KLiBe2Bi2 (P-3m1)

This crystal was built from KLiBe2As2 (P-3m1) by replacing As by Bi.

How was it computed?
Structure relaxed by r2SCAN in the program VASP. Also run on that structure: the hybrid HSE06 (VASP).

Computing times, on virtual CPUs of a shared Intel Xeon server
Method | k-points | One run
r2SCAN (VASP) | 11×11×4 | not given
r2SCAN+D3(BJ) (GPAW) | 11×11×4 | 3.8 min on 2 CPUs
mBEEF (VASP) | 11×11×4 | not given
HSE06 (VASP) | 6×6×2 | not given
MN12-SX (VASP) | 6×6×2 | not given
One run is the wall time to compute the 6-atom cell from scratch, at fixed geometry with those k-points, plus any analysis of its bands, orbitals and charges, which differs between methods.

Spin-orbit coupling is left out of the properties listed below, though the crystal holds Bi. For the thermal conductivity, force constants were fitted to randomly displaced supercells, with k-meshes of their own, for the phonons' Boltzmann equation with three-phonon, four-phonon and isotope scattering. The crystal is perfect, ordered and at its 0 K volume, and conduction and scattering by electrons are left out. With r2SCAN or PBEsol, half of about 90 measured crystals came within a fifth and nine in ten within a factor of 2, not counting the softest and most anharmonic, for which no value is given. Heat that tunnels between modes is added, by Wigner's formula. Where no program gave Born charges under r2SCAN, PBEsol's were used, which in eleven tests changed a value by up to 4%. A random alloy can conduct several times less than an ordered one, and tens of times less if its masses differ widely.

Where are the atoms?
The crystal is trigonal (P-3m1). Its primitive cell in POSCAR format:
KLiBe2Bi2
1.0
4.3085 0 0
-2.1543 3.7313 0
0 0 8.7201
Li Be K Bi
1 2 1 2
Direct
0 0 0.5
0.3333 0.6667 0.3825
0.6667 0.3333 0.6175
0 0 0
0.3333 0.6667 0.7068
0.6667 0.3333 0.2932

What does the calculation predict?
Property | r2SCAN | HSE06
Band gap (eV) | 0.75 | 0.97
Formation energy (eV/atom) | −0.154 | n/a
Volume per atom (Å³) | 23.36 | n/a
Mean lattice thermal conductivity at 300 K (W/(m K)) | 2.54 | n/a

In r2SCAN the gap is direct; the valence edge is mainly Bi p. In GPAW, PBEsol gives a band gap of 0.46 eV (while in VASP it gives 0.37 eV). Local-orbital PBEsol in the program GPAW disagrees on the band gap, giving 0.35 eV. PBEsol in the program VASP disagrees on the band gap, giving 0.37 eV.

What is known of its stability?
At 0 K, PBEsol in the program VASP finds almost no stiffness against one strain.